Computed properties of Li2MnV3O8 (R3m)

The starting structure is Materials Project mp-1273514.

Structure relaxed by PBE in the program VASP. Also run on that structure: the hybrid HSE06 (VASP). Relaxed separately: the machine-learned potential SevenNet-0.

Computing times, on virtual CPUs of a shared server
Method | k-points | One run
PBE (VASP) | 7×7×7 | 3.2 min on 8 CPUs
LAK (VASP) | 7×7×7 | 7.4 min on 8 CPUs
HSE06 (VASP) | 3×3×3 | 19 min on 16 CPUs
SevenNet-0 | n/a | under 1 s on 1 CPU
One run is the wall time to compute the 14-atom cell from scratch, at fixed geometry with those k-points, plus any analysis of its bands, orbitals and charges, which differs between methods.

The formation energy's elemental references include antiferromagnetic fcc Mn. Bulk Li2MnV3O8 was computed with parallel spins. At its relaxed geometry under PBE, one antiparallel start ends about 15 meV per magnetic atom higher, and no other order was tried.

Property | Method and value
Band gap (eV) | PBE gives 0.29, HSE06 gives 1.74
Formation energy (eV/atom) | PBE gives −2.225
Spin moment per atom (μB) | PBE gives 0.57, HSE06 gives 0.57
Volume per atom (Å³) | PBE gives 10.25, SevenNet-0 gives 10.87
Bulk modulus (GPa) | SevenNet-0 gives 105

The PBE gap is so narrow that the bands may be crossed or inverted.

At 0 K, SevenNet-0 finds it unstable, with imaginary vibration at the zone centre (down to 175i cm⁻¹).

The crystal is trigonal (R3m). Its primitive cell in POSCAR format:
Li2MnV3O8
1.0
0 3.3458 -4.9364
2.8976 -1.6729 -4.9364
-2.8976 -1.6729 -4.9364
Li O V Mn
2 8 3 1
Direct
0.8809 0.8809 0.8809
0.497 0.497 0.497
0.747 0.747 0.747
0.7478 0.7478 0.2855
0.2855 0.7478 0.7478
0.7478 0.2855 0.7478
0.2481 0.7129 0.2481
0.7129 0.2481 0.2481
0.2481 0.2481 0.7129
0.262 0.262 0.262
0.5102 0.9792 0.5102
0.9792 0.5102 0.5102
0.5102 0.5102 0.9792
0.1258 0.1258 0.1258